Relaxed structures: Sn2S3Se

The amount of Al in Sn2S3Se was varied, by putting it in place of one Sn atom (next to 3 S and 3 Se) in cells of 24 and 12 atoms. In each cell the atoms and the lattice relaxed.

Sn2S3Se (P3m1), relaxed in revPBE+D3(BJ) (CP2K):
{"group": "P3m1", "cell": {"a": 3.702, "c": 11.345}, "sites": [["S", "1b", "1/3", "2/3", 0.0009], ["S", "1b", "1/3", "2/3", 0.5144], ["S", "1c", "2/3", "1/3", 0.7411], ["Se", "1a", 0, 0, 0.2402], ["Sn", "1a", 0, 0, 0.8701], ["Sn", "1c", "2/3", "1/3", 0.3833]]}

Al substituting for Sn (next to 3 S and 3 Se) in Sn2S3Se (P3m1), 12.5% Al, relaxed in r2SCAN+D3(BJ) (VASP):
{"group": "P3m1", "cell": {"a": 7.289, "c": 12.191}, "sites": [["Al", "1a", 0, 0, 0.3908], ["S", "1a", 0, 0, 0.7511], ["S", "1b", "1/3", "2/3", 0.5039], ["S", "1b", "1/3", "2/3", 0.9918], ["S", "3d", 0.0001, 0.5, 0.7507], ["S", "3d", 0.3219, 0.161, 0.499], ["S", "3d", 0.3336, 0.1668, 0.9915], ["Se", "1c", "2/3", "1/3", 0.2455], ["Se", "3d", 0.1587, 0.3174, 0.2517], ["Sn", "1c", "2/3", "1/3", 0.8706], ["Sn", "3d", 0.1668, 0.3336, 0.8711], ["Sn", "3d", 0.5004, 0.0007, 0.3847]]}

Al substituting for Sn (next to 3 S and 3 Se) in Sn2S3Se (P3m1), 12.5% Al, relaxed in PBE+D3(BJ) (VASP):
{"group": "P3m1", "cell": {"a": 7.295, "c": 11.948}, "sites": [["Al", "1a", 0, 0, 0.3911], ["S", "1a", 0, 0, 0.7475], ["S", "1b", "1/3", "2/3", 0.5079], ["S", "1b", "1/3", "2/3", 0.9963], ["S", "3d", 0.0002, 0.5001, 0.7468], ["S", "3d", 0.3208, 0.1604, 0.5028], ["S", "3d", 0.3337, 0.1668, 0.9958], ["Se", "1c", "2/3", "1/3", 0.2407], ["Se", "3d", 0.1576, 0.3152, 0.2474], ["Sn", "1c", "2/3", "1/3", 0.8705], ["Sn", "3d", 0.1669, 0.3338, 0.8712], ["Sn", "3d", 0.5003, 0.0007, 0.3847]]}

Al substituting for Sn (next to 3 S and 3 Se) in Sn2S3Se (P3m1), 12.5% Al, relaxed in revPBE+D3(BJ) (CP2K):
{"group": "P3m1", "cell": {"a": 7.276, "c": 11.511}, "sites": [["Al", "1a", 0, 0, 0.3935], ["S", "1a", 0, 0, 0.7414], ["S", "1b", "1/3", "2/3", 0.0012], ["S", "1b", "1/3", "2/3", 0.5143], ["S", "3d", 0.0003, 0.5002, 0.7402], ["S", "3d", 0.3194, 0.1597, 0.5089], ["S", "3d", 0.334, 0.167, 0], ["Se", "1c", "2/3", "1/3", 0.2367], ["Se", "3d", 0.1568, 0.3137, 0.2437], ["Sn", "1c", "2/3", "1/3", 0.8686], ["Sn", "3d", 0.167, 0.3341, 0.8699], ["Sn", "3d", 0.5003, 0.0006, 0.3854]]}
